Relaxed structures: HfZr4N5

In HfZr4N5, a fraction x of the Zr atoms was replaced by Ti. Every composition used one cell of 10 atoms with 4 of these sites, and the atoms and the lattice relaxed.

HfZrTi3N5 (Imm2), relaxed in PBEsol (VASP):
{"group": "Imm2", "cell": {"a": 3.073, "b": 4.357, "c": 15.394}, "sites": [["Hf", "2b", 0, 0.5, 0.4975], ["N", "2a", 0, 0, 0.0977], ["N", "2a", 0, 0, 0.3063], ["N", "2a", 0, 0, 0.4999], ["N", "2a", 0, 0, 0.7003], ["N", "2a", 0, 0, 0.8961], ["Ti", "2b", 0, 0.5, 0.1004], ["Ti", "2b", 0, 0.5, 0.3009], ["Ti", "2b", 0, 0.5, 0.8988], ["Zr", "2b", 0, 0.5, 0.7022]]}
